Relaxed structures: MgTa2O6

In MgTa2O6, one Mg atom in 4 was replaced by Mn or Mo. All runs used one cell of 36 atoms, in which the atoms and the lattice relaxed.

MgTa2O6 (P42/mnm), relaxed in HISS:
{"group": "P4_2/mnm", "cell": {"a": 4.701, "c": 9.172}, "sites": [["Mg", "2a", 0, 0, 0], ["O", "4f", 0.188, 0.812, 0.5], ["O", "8j", 0.2025, 0.7975, 0.1763], ["Ta", "4e", 0, 0, 0.3321]]}

Mn substituting for Mg in MgTa2O6 (P42/mnm), 1 in 4, spin-polarized, relaxed in HSE06:
{"group": "Immm", "cell": {"a": 6.695, "b": 6.704, "c": 18.435}, "sites": [["Mg", "2c", 0, 0, 0.5], ["Mg", "4j", 0, 0.5, 0.2498], ["Mn", "2a", 0, 0, 0], ["O", "4e", 0.1856, 0.5, 0.5], ["O", "4f", 0.1872, 0.5, 0], ["O", "8l", 0, 0.1879, 0.2509], ["O", "8l", 0, 0.2028, 0.4121], ["O", "8l", 0, 0.2059, 0.0915], ["O", "8m", 0.2026, 0.5, 0.3382], ["O", "8m", 0.2034, 0.5, 0.162], ["Ta", "4i", 0, 0, 0.1677], ["Ta", "4i", 0, 0, 0.3348], ["Ta", "4j", 0, 0.5, 0.0843], ["Ta", "4j", 0, 0.5, 0.4156]]}

Mn substituting for Mg in MgTa2O6 (P42/mnm), 1 in 4, spin-polarized, relaxed in PBEsol:
{"group": "Immm", "cell": {"a": 6.687, "b": 6.701, "c": 18.384}, "sites": [["Mg", "2c", 0, 0, 0.5], ["Mg", "4j", 0, 0.5, 0.2499], ["Mn", "2a", 0, 0, 0], ["O", "4e", 0.1899, 0.5, 0.5], ["O", "4f", 0.1892, 0.5, 0], ["O", "8l", 0, 0.1892, 0.2505], ["O", "8l", 0, 0.203, 0.4123], ["O", "8l", 0, 0.2044, 0.0896], ["O", "8m", 0.2027, 0.5, 0.338], ["O", "8m", 0.2032, 0.5, 0.1621], ["Ta", "4i", 0, 0, 0.1672], ["Ta", "4i", 0, 0, 0.3345], ["Ta", "4j", 0, 0.5, 0.0839], ["Ta", "4j", 0, 0.5, 0.4159]]}

Mn substituting for Mg in MgTa2O6 (P42/mnm), 1 in 4, spin-polarized, relaxed in r2SCAN:
{"group": "Immm", "cell": {"a": 6.692, "b": 6.702, "c": 18.44}, "sites": [["Mg", "2c", 0, 0, 0.5], ["Mg", "4j", 0, 0.5, 0.2498], ["Mn", "2a", 0, 0, 0], ["O", "4e", 0.1878, 0.5, 0.5], ["O", "4f", 0.1886, 0.5, 0], ["O", "8l", 0, 0.1891, 0.2508], ["O", "8l", 0, 0.2026, 0.4125], ["O", "8l", 0, 0.2052, 0.0907], ["O", "8m", 0.2024, 0.5, 0.3379], ["O", "8m", 0.2031, 0.5, 0.1623], ["Ta", "4i", 0, 0, 0.1677], ["Ta", "4i", 0, 0, 0.3347], ["Ta", "4j", 0, 0.5, 0.0841], ["Ta", "4j", 0, 0.5, 0.4157]]}

Mn substituting for Mg in MgTa2O6 (P42/mnm), 1 in 4, spin-polarized, relaxed in r2SCAN+rVV10:
{"group": "Immm", "cell": {"a": 6.671, "b": 6.681, "c": 18.412}, "sites": [["Mg", "2c", 0, 0, 0.5], ["Mg", "4j", 0, 0.5, 0.2498], ["Mn", "2a", 0, 0, 0], ["O", "4e", 0.1886, 0.5, 0.5], ["O", "4f", 0.1893, 0.5, 0], ["O", "8l", 0, 0.1898, 0.2508], ["O", "8l", 0, 0.2024, 0.4127], ["O", "8l", 0, 0.2049, 0.0904], ["O", "8m", 0.2022, 0.5, 0.3377], ["O", "8m", 0.2029, 0.5, 0.1625], ["Ta", "4i", 0, 0, 0.1678], ["Ta", "4i", 0, 0, 0.3347], ["Ta", "4j", 0, 0.5, 0.0841], ["Ta", "4j", 0, 0.5, 0.4158]]}

Mn substituting for Mg in MgTa2O6 (P42/mnm), 1 in 4, spin-polarized, relaxed in HISS:
{"group": "Immm", "cell": {"a": 6.667, "b": 6.674, "c": 18.413}, "sites": [["Mg", "2c", 0, 0, 0.5], ["Mg", "4j", 0, 0.5, 0.2498], ["Mn", "2a", 0, 0, 0], ["O", "4e", 0.1849, 0.5, 0.5], ["O", "4f", 0.1868, 0.5, 0], ["O", "8l", 0, 0.1876, 0.2509], ["O", "8l", 0, 0.2028, 0.4121], ["O", "8l", 0, 0.206, 0.0917], ["O", "8m", 0.2026, 0.5, 0.3383], ["O", "8m", 0.2034, 0.5, 0.1619], ["Ta", "4i", 0, 0, 0.1678], ["Ta", "4i", 0, 0, 0.3348], ["Ta", "4j", 0, 0.5, 0.0843], ["Ta", "4j", 0, 0.5, 0.4156]]}

Mo substituting for Mg in MgTa2O6 (P42/mnm), 1 in 4, spin-polarized, relaxed in HSE06:
{"group": "Immm", "cell": {"a": 6.714, "b": 6.791, "c": 18.206}, "sites": [["Mg", "2c", 0, 0, 0.5], ["Mg", "4j", 0, 0.5, 0.2488], ["Mo", "2a", 0, 0, 0], ["O", "4e", 0.1871, 0.5, 0.5], ["O", "4f", 0.1893, 0.5, 0], ["O", "8l", 0, 0.1862, 0.2494], ["O", "8l", 0, 0.2049, 0.4111], ["O", "8l", 0, 0.2104, 0.0879], ["O", "8m", 0.2026, 0.5, 0.1619], ["O", "8m", 0.2031, 0.5, 0.3381], ["Ta", "4i", 0, 0, 0.1629], ["Ta", "4i", 0, 0, 0.3327], ["Ta", "4j", 0, 0.5, 0.0838], ["Ta", "4j", 0, 0.5, 0.4138]]}

Mo substituting for Mg in MgTa2O6 (P42/mnm), 1 in 4, spin-polarized, relaxed in PBEsol:
{"group": "Immm", "cell": {"a": 6.711, "b": 6.799, "c": 18.14}, "sites": [["Mg", "2c", 0, 0, 0.5], ["Mg", "4j", 0, 0.5, 0.2489], ["Mo", "2a", 0, 0, 0], ["O", "4e", 0.1915, 0.5, 0.5], ["O", "4f", 0.1908, 0.5, 0], ["O", "8l", 0, 0.1878, 0.2488], ["O", "8l", 0, 0.2051, 0.411], ["O", "8l", 0, 0.2095, 0.0849], ["O", "8m", 0.2024, 0.5, 0.1622], ["O", "8m", 0.2035, 0.5, 0.3379], ["Ta", "4i", 0, 0, 0.1621], ["Ta", "4i", 0, 0, 0.3322], ["Ta", "4j", 0, 0.5, 0.0838], ["Ta", "4j", 0, 0.5, 0.4138]]}

Mo substituting for Mg in MgTa2O6 (P42/mnm), 1 in 4, spin-polarized, relaxed in r2SCAN:
{"group": "Immm", "cell": {"a": 6.714, "b": 6.787, "c": 18.24}, "sites": [["Mg", "2c", 0, 0, 0.5], ["Mg", "4j", 0, 0.5, 0.2488], ["Mo", "2a", 0, 0, 0], ["O", "4e", 0.1884, 0.5, 0.5], ["O", "4f", 0.1904, 0.5, 0], ["O", "8l", 0, 0.1879, 0.2497], ["O", "8l", 0, 0.2046, 0.4116], ["O", "8l", 0, 0.2098, 0.0874], ["O", "8m", 0.2024, 0.5, 0.1621], ["O", "8m", 0.203, 0.5, 0.3378], ["Ta", "4i", 0, 0, 0.1636], ["Ta", "4i", 0, 0, 0.3328], ["Ta", "4j", 0, 0.5, 0.0837], ["Ta", "4j", 0, 0.5, 0.4138]]}

Mo substituting for Mg in MgTa2O6 (P42/mnm), 1 in 4, spin-polarized, relaxed in r2SCAN+rVV10:
{"group": "Immm", "cell": {"a": 6.695, "b": 6.767, "c": 18.212}, "sites": [["Mg", "2c", 0, 0, 0.5], ["Mg", "4j", 0, 0.5, 0.2488], ["Mo", "2a", 0, 0, 0], ["O", "4e", 0.1887, 0.5, 0.5], ["O", "4f", 0.191, 0.5, 0], ["O", "8l", 0, 0.1888, 0.2498], ["O", "8l", 0, 0.2044, 0.4119], ["O", "8l", 0, 0.2097, 0.0873], ["O", "8m", 0.2023, 0.5, 0.1623], ["O", "8m", 0.2029, 0.5, 0.3375], ["Ta", "4i", 0, 0, 0.1638], ["Ta", "4i", 0, 0, 0.3328], ["Ta", "4j", 0, 0.5, 0.0837], ["Ta", "4j", 0, 0.5, 0.4138]]}

Mo substituting for Mg in MgTa2O6 (P42/mnm), 1 in 4, spin-polarized, relaxed in HISS:
{"group": "Immm", "cell": {"a": 6.687, "b": 6.754, "c": 18.212}, "sites": [["Mg", "2c", 0, 0, 0.5], ["Mg", "4j", 0, 0.5, 0.2488], ["Mo", "2a", 0, 0, 0], ["O", "4e", 0.1857, 0.5, 0.5], ["O", "4f", 0.1887, 0.5, 0], ["O", "8l", 0, 0.1859, 0.2497], ["O", "8l", 0, 0.2047, 0.4112], ["O", "8l", 0, 0.2105, 0.0893], ["O", "8m", 0.203, 0.5, 0.1618], ["O", "8m", 0.203, 0.5, 0.3382], ["Ta", "4i", 0, 0, 0.1637], ["Ta", "4i", 0, 0, 0.3331], ["Ta", "4j", 0, 0.5, 0.0839], ["Ta", "4j", 0, 0.5, 0.4139]]}
